Relaxed structures: TiGeO4

One point defect at a time was put into TiGeO4: O vacancy (next to 2 Ge and 1 Ti); O vacancy (next to 1 Ge and 2 Ti); Ge vacancy. The perfect cell has 24 atoms. Its lattice was held, and the atoms relaxed.

A neutral O vacancy (next to 2 Ge and 1 Ti) in TiGeO4 (Cmmm), 24-atom cell, relaxed in PBE (VASP):
23
Lattice="6.4778 0 0 0 -6.5048 0 -3.2389 3.2524 -5.8402" pbc="T T T"
Ti -0.003 0.179 -5.833
O -0.003 1.985 -5.745
O -1.908 -3.177 -4.415
O 1.901 -3.177 -4.415
O -1.277 -0.113 -4.423
O 1.271 -0.113 -4.423
Ge 3.236 -0.034 -4.386
Ge -0.003 -3.361 -4.282
O 3.236 1.318 -3.081
O -0.003 -4.559 -2.886
Ti 3.236 -3.159 -2.94
O -0.003 -2.071 -2.882
O 3.236 -1.186 -2.883
Ti -0.003 -0.091 -2.911
O 1.966 -3.306 -1.463
O 4.505 -3.306 -1.463
O 1.255 -0.022 -1.469
O 5.216 -0.022 -1.469
Ge -0.003 -3.31 -1.428
Ge 3.236 0.283 -1.448
O -0.003 -4.522 -0.008
O -0.003 -2.042 -0.009
Ti -0.003 -0.044 -0.042

A neutral O vacancy (next to 1 Ge and 2 Ti) in TiGeO4 (Cmmm), 24-atom cell, relaxed in PBE (VASP):
{"group": "Imm2", "cell": {"a": 6.505, "b": 11.68, "c": 6.478}, "sites": [["Ge", "2a", 0, 0, 0.5113], ["Ge", "2b", 0, 0.5, 0.3917], ["Ge", "4d", 0, 0.2525, 0.5011], ["O", "2a", 0, 0, 0.2084], ["O", "2a", 0, 0, 0.8087], ["O", "2b", 0, 0.5, 0.8465], ["O", "4d", 0, 0.2482, 0.2032], ["O", "4d", 0, 0.2491, 0.8018], ["O", "8e", 0.1916, 0.1248, 0.5095], ["O", "8e", 0.1919, 0.3752, 0.4972], ["Ti", "4d", 0, 0.1223, 0.0125], ["Ti", "4d", 0, 0.3669, 0.9856]]}

A neutral Ge vacancy in TiGeO4 (Cmmm), 24-atom cell, spin-polarized, relaxed in PBE (VASP):
{"group": "C2/m", "cell": {"a": 13.37, "b": 6.478, "c": 6.505, "beta": 119.11}, "sites": [["Ge", "2c", 0, 0, 0.5], ["Ge", "4i", 0.2432, 0, 0.7562], ["O", "4g", 0, 0.1917, 0], ["O", "4h", 0, 0.3034, 0.5], ["O", "4i", 0.1183, 0, 0.8109], ["O", "4i", 0.1236, 0, 0.4345], ["O", "4i", 0.1421, 0.5, 0.3168], ["O", "4i", 0.1562, 0.5, 0.9134], ["O", "8j", 0.2457, 0.2992, 0.753], ["Ti", "4i", 0.1141, 0, 0.1168], ["Ti", "4i", 0.1202, 0.5, 0.5664]]}
